Relaxed structures: YSc2In2N5

One point defect at a time was put into YSc2In2N5: N vacancy (next to 6 Sc); Cu interstitial. The perfect cell has 30 atoms. Its lattice was held, and the atoms relaxed.

A neutral N vacancy (next to 6 Sc) in YSc2In2N5 (R-3m), 30-atom cell, relaxed in PBEsol (VASP):
{"group": "C2/m", "cell": {"a": 5.711, "b": 9.891, "c": 13.251, "beta": 98.26}, "sites": [["In", "4i", 0.0972, 0.5, 0.7914], ["In", "8j", 0.0982, 0.1667, 0.7948], ["N", "4h", 0, "1/6", 0.5], ["N", "4i", 0.1057, 0, 0.3102], ["N", "4i", 0.2015, 0.5, 0.1047], ["N", "8j", 0.1023, 0.3344, 0.3102], ["N", "8j", 0.2016, 0.1666, 0.1045], ["Sc", "4i", 0.1798, 0, 0.5998], ["Sc", "8j", 0.2099, 0.3233, 0.5998], ["Y", "2a", 0, 0, 0], ["Y", "4g", 0, 0.3338, 0]]}

A neutral Cu interstitial in YSc2In2N5 (R-3m), 30-atom cell, relaxed in PBEsol (VASP):
31
Lattice="4.9456 -2.8553 0 4.9456 2.8553 0 -1.6485 0.9518 13.1137" pbc="T T T"
N 3.351 -1.935 1.21
N 1.592 0.918 1.211
N 4.946 1.017 1.211
Cu -0.003 0.002 2.212
In 1.989 -1.148 2.713
In 4.943 -0.554 2.713
In 2.951 1.707 2.713
N 3.296 0.002 4.041
N 6.592 0.001 4.041
N 0.001 -0.001 4.152
Sc 3.352 -1.935 5.327
Sc 1.597 0.92 5.33
Sc 4.947 1.013 5.33
N 1.65 -0.953 6.525
N 4.946 -0.951 6.526
N 3.297 1.903 6.526
Sc -0.004 0.002 7.788
Sc 3.296 -0.002 7.752
Sc 6.595 0.002 7.752
N 3.299 -1.905 9.005
N 1.651 0.951 8.981
N 4.948 0.95 8.981
In 1.636 -0.945 10.257
In 4.962 -0.941 10.257
In 3.296 1.884 10.257
N 0.028 -0.016 11.618
N 3.297 0.032 11.619
N 6.567 -0.016 11.619
Y 3.298 -1.904 12.762
Y 1.649 0.951 12.975
Y 4.946 0.952 12.975
